Crystal record: Ta2Nb2MoWN6 (P-6)

This crystal was built from TaNbMoN3 (P-6; itself made from TaN by substitution) by replacing 50% of the Mo by W in an ordered pattern.

Structure relaxed by PBE in the program VASP. Relaxed separately: the machine-learned potential PET-OMat-S.

Computing times, on virtual CPUs of a shared server
Method | k-points | One run
PBE (VASP) | 7×7×6 | 5.1 min on 2 CPUs
r2SCAN (VASP) | 7×7×6 | 4.6 min on 6 CPUs
PET-OMat-S | n/a | under 1 s on 1 CPU
One run is the wall time to compute the 12-atom cell from scratch, at fixed geometry with those k-points, plus any analysis of its bands, orbitals and charges, which differs between methods.

The density of states is a broadened average over interpolated bands, and can be 20% or more from the value at the Fermi level itself.

{"space_group": "P-6 (No. 174)", "abc_angstrom": [5.202, 5.202, 5.819], "angles": [90, 90, 120], "sites": [["N", "6l", 0.3924, 0.0038, 0.2487], ["Nb", "1c", 0.3333, 0.6667, 0], ["Nb", "1d", 0.3333, 0.6667, 0.5], ["W", "1e", 0.6667, 0.3333, 0], ["Mo", "1f", 0.6667, 0.3333, 0.5], ["Ta", "2g", 0, 0, 0.2502]]}

At 0 K, PET-OMat-S finds no imaginary vibration in a supercell of 48 atoms.

Formation energy (eV/atom): PBE gives −0.794, PET-OMat-S gives −0.798
Volume per atom (Å³): PBE gives 11.36, PET-OMat-S gives 11.40
Bulk modulus (GPa): PET-OMat-S gives 300
Density of states within 0.4 eV of E_F (states/eV per atom): PBE gives 0.41

It has no band gap in PBE.